Relaxed structures: Ba2LaTaO6

In Ba2LaTaO6, one Ta atom in 4 was replaced by Ag or In. All runs used one cell of 40 atoms, in which the atoms and the lattice relaxed.

Ba2LaTaO6 (C2/m), relaxed in r2SCAN+D3(BJ):
{"group": "C2/m", "cell": {"a": 10.502, "b": 6.074, "c": 6.156, "beta": 125.17}, "sites": [["Ba", "4i", 0.2479, 0, 0.7413], ["La", "2a", 0, 0, 0], ["O", "4i", 0.2263, 0.5, 0.7989], ["O", "8j", 0.04, 0.2687, 0.3151], ["Ta", "2d", 0, 0.5, 0.5]]}

Ag substituting for Ta in Ba2LaTaO6 (C2/m), 1 in 4, relaxed in r2SCAN:
{"group": "C2/m", "cell": {"a": 12.304, "b": 12.16, "c": 10.513, "beta": 125.15}, "sites": [["Ag", "2d", 0, 0.5, 0.5], ["Ba", "4i", 0.1158, 0.5, 0.2481], ["Ba", "4i", 0.1265, 0, 0.2508], ["Ba", "8j", 0.1208, 0.2535, 0.7463], ["La", "4f", 0.25, 0.25, 0.5], ["La", "4i", 0.2477, 0, 0.9945], ["O", "4i", 0.1387, 0.5, 0.7326], ["O", "4i", 0.1526, 0, 0.7253], ["O", "8j", 0.0903, 0.1158, 0.4568], ["O", "8j", 0.0931, 0.1341, 0.9618], ["O", "8j", 0.0941, 0.3652, 0.9623], ["O", "8j", 0.1034, 0.3835, 0.4761], ["O", "8j", 0.1478, 0.2521, 0.2271], ["Ta", "2c", 0, 0, 0.5], ["Ta", "4g", 0, 0.2501, 0]]}

Ag substituting for Ta in Ba2LaTaO6 (C2/m), 1 in 4, relaxed in PBEsol:
{"group": "C2/m", "cell": {"a": 12.228, "b": 12.061, "c": 10.417, "beta": 125.05}, "sites": [["Ag", "2d", 0, 0.5, 0.5], ["Ba", "4i", 0.1148, 0.5, 0.2476], ["Ba", "4i", 0.1256, 0, 0.2507], ["Ba", "8j", 0.1197, 0.2534, 0.7458], ["La", "4f", 0.25, 0.25, 0.5], ["La", "4i", 0.2478, 0, 0.995], ["O", "4i", 0.1408, 0.5, 0.7335], ["O", "4i", 0.1556, 0, 0.7258], ["O", "8j", 0.0886, 0.1164, 0.453], ["O", "8j", 0.0907, 0.1334, 0.9571], ["O", "8j", 0.0925, 0.3658, 0.9585], ["O", "8j", 0.1027, 0.3829, 0.4739], ["O", "8j", 0.151, 0.2525, 0.2274], ["Ta", "2c", 0, 0, 0.5], ["Ta", "4g", 0, 0.25, 0]]}

Ag substituting for Ta in Ba2LaTaO6 (C2/m), 1 in 4, relaxed in r2SCAN+D3(BJ):
{"group": "C2/m", "cell": {"a": 12.276, "b": 12.12, "c": 10.481, "beta": 125.17}, "sites": [["Ag", "2d", 0, 0.5, 0.5], ["Ba", "4i", 0.1159, 0.5, 0.2484], ["Ba", "4i", 0.1267, 0, 0.2507], ["Ba", "8j", 0.1208, 0.2535, 0.7463], ["La", "4f", 0.25, 0.25, 0.5], ["La", "4i", 0.2476, 0, 0.9944], ["O", "4i", 0.1388, 0.5, 0.7326], ["O", "4i", 0.1534, 0, 0.7253], ["O", "8j", 0.0899, 0.1159, 0.456], ["O", "8j", 0.0927, 0.134, 0.9612], ["O", "8j", 0.0939, 0.3653, 0.9616], ["O", "8j", 0.1034, 0.3834, 0.4761], ["O", "8j", 0.1484, 0.2523, 0.2272], ["Ta", "2c", 0, 0, 0.5], ["Ta", "4g", 0, 0.2502, 0]]}

Ag substituting for Ta in Ba2LaTaO6 (C2/m), 1 in 4, relaxed in HSE06:
{"group": "C2/m", "cell": {"a": 12.26, "b": 12.14, "c": 10.487, "beta": 125.08}, "sites": [["Ag", "2d", 0, 0.5, 0.5], ["Ba", "4i", 0.1156, 0.5, 0.2484], ["Ba", "4i", 0.1261, 0, 0.2508], ["Ba", "8j", 0.1203, 0.2538, 0.746], ["La", "4f", 0.25, 0.25, 0.5], ["La", "4i", 0.2478, 0, 0.9945], ["O", "4i", 0.1386, 0.5, 0.7309], ["O", "4i", 0.1528, 0, 0.7251], ["O", "8j", 0.0903, 0.1158, 0.4564], ["O", "8j", 0.0932, 0.1342, 0.9617], ["O", "8j", 0.0935, 0.3652, 0.9611], ["O", "8j", 0.1026, 0.384, 0.4754], ["O", "8j", 0.1483, 0.2519, 0.2271], ["Ta", "2c", 0, 0, 0.5], ["Ta", "4g", 0, 0.2501, 0]]}

In substituting for Ta in Ba2LaTaO6 (C2/m), 1 in 4, spin-polarized, relaxed in r2SCAN:
{"group": "C2/m", "cell": {"a": 12.37, "b": 12.22, "c": 10.58, "beta": 125.16}, "sites": [["Ba", "4i", 0.1166, 0.5, 0.2456], ["Ba", "4i", 0.124, 0, 0.2503], ["Ba", "8j", 0.1203, 0.2519, 0.748], ["In", "2d", 0, 0.5, 0.5], ["La", "4f", 0.25, 0.25, 0.5], ["La", "4i", 0.2474, 0, 0.9946], ["O", "4i", 0.1518, 0.5, 0.7411], ["O", "4i", 0.152, 0, 0.7243], ["O", "8j", 0.0897, 0.115, 0.4569], ["O", "8j", 0.0908, 0.1343, 0.9577], ["O", "8j", 0.0939, 0.3647, 0.9632], ["O", "8j", 0.1013, 0.3781, 0.4603], ["O", "8j", 0.1488, 0.2489, 0.2247], ["Ta", "2c", 0, 0, 0.5], ["Ta", "4g", 0, 0.2491, 0]]}

In substituting for Ta in Ba2LaTaO6 (C2/m), 1 in 4, spin-polarized, relaxed in PBEsol (doubtful):
{"group": "C2/m", "cell": {"a": 12.286, "b": 12.118, "c": 10.482, "beta": 125.1}, "sites": [["Ba", "4i", 0.1151, 0.5, 0.2447], ["Ba", "4i", 0.1242, 0, 0.2508], ["Ba", "8j", 0.1194, 0.2521, 0.7477], ["In", "2d", 0, 0.5, 0.5], ["La", "4f", 0.25, 0.25, 0.5], ["La", "4i", 0.247, 0, 0.9944], ["O", "4i", 0.1539, 0.5, 0.7433], ["O", "4i", 0.1551, 0, 0.7247], ["O", "8j", 0.0881, 0.1157, 0.4533], ["O", "8j", 0.0886, 0.1337, 0.9533], ["O", "8j", 0.0926, 0.3654, 0.9599], ["O", "8j", 0.1022, 0.3778, 0.4611], ["O", "8j", 0.152, 0.2499, 0.2256], ["Ta", "2c", 0, 0, 0.5], ["Ta", "4g", 0, 0.249, 0]]}

In substituting for Ta in Ba2LaTaO6 (C2/m), 1 in 4, spin-polarized, relaxed in r2SCAN+D3(BJ):
{"group": "C2/m", "cell": {"a": 12.342, "b": 12.178, "c": 10.55, "beta": 125.2}, "sites": [["Ba", "4i", 0.1167, 0.5, 0.2455], ["Ba", "4i", 0.1242, 0, 0.2502], ["Ba", "8j", 0.1206, 0.2519, 0.7482], ["In", "2d", 0, 0.5, 0.5], ["La", "4f", 0.25, 0.25, 0.5], ["La", "4i", 0.2473, 0, 0.9944], ["O", "4i", 0.1519, 0.5, 0.7409], ["O", "4i", 0.1526, 0, 0.7244], ["O", "8j", 0.0894, 0.1152, 0.4563], ["O", "8j", 0.0907, 0.1341, 0.9574], ["O", "8j", 0.0938, 0.3648, 0.9627], ["O", "8j", 0.1012, 0.3782, 0.4601], ["O", "8j", 0.1493, 0.2491, 0.225], ["Ta", "2c", 0, 0, 0.5], ["Ta", "4g", 0, 0.2492, 0]]}
